Computed properties of TaMo3As2P2 (Pmm2)

This crystal was built from TaMo3P4 (Pmm2; itself made from MoP by substitution) by making a 2 + 2 superlattice of P and As (010) planes ({0001} on the underlying hexagonal axes).

PBE: plane-wave DFT (VASP), gave the structure
SevenNet-0: machine-learned potential, relaxed for itself

Computing times, on virtual CPUs of a shared server
Method | k-points | One run
PBE (VASP) | 10×6×3 | 3.4 min on 4 CPUs
r2SCAN (VASP) | 10×6×3 | 4.7 min on 12 CPUs
SevenNet-0 | n/a | under 1 s on 1 CPU
One run is the wall time to compute the 16-atom cell from scratch, at fixed geometry with those k-points, plus any analysis of its bands, orbitals and charges, which differs between methods.

The density of states is a broadened average over interpolated bands, and can be 20% or more from the value at the Fermi level itself. The formation energy's elemental references include orthorhombic P.

The crystal is orthorhombic (Pmm2). Its primitive cell in POSCAR format:
TaMo3As2P2
1.0
0 -3.306 0
-5.7443 0 0
0 0 -13.2757
As P Mo Ta
4 4 6 2
Direct
0 0.3361 0.8787
0 0.3361 0.6213
0.5 0.8311 0.8769
0.5 0.8311 0.6231
0 0.3366 0.3695
0 0.3366 0.1305
0.5 0.8297 0.3682
0.5 0.8297 0.1318
0 0.0042 0.75
0 0.0021 0.25
0.5 0.4986 0.0109
0.5 0.4986 0.4891
0.5 0.4965 0.75
0.5 0.4971 0.25
0 0.0013 0.0102
0 0.0013 0.4898

Formation energy (eV/atom): PBE gives −0.502, SevenNet-0 gives −0.514
Volume per atom (Å³): PBE gives 15.76, SevenNet-0 gives 15.94
Bulk modulus (GPa): SevenNet-0 gives 167
Density of states within 0.4 eV of E_F (states/eV per atom): PBE gives 0.47

It has no band gap in PBE, and the states at the Fermi level are mainly Mo d.

At 0 K, SevenNet-0 finds no imaginary vibration in a supercell of 32 atoms.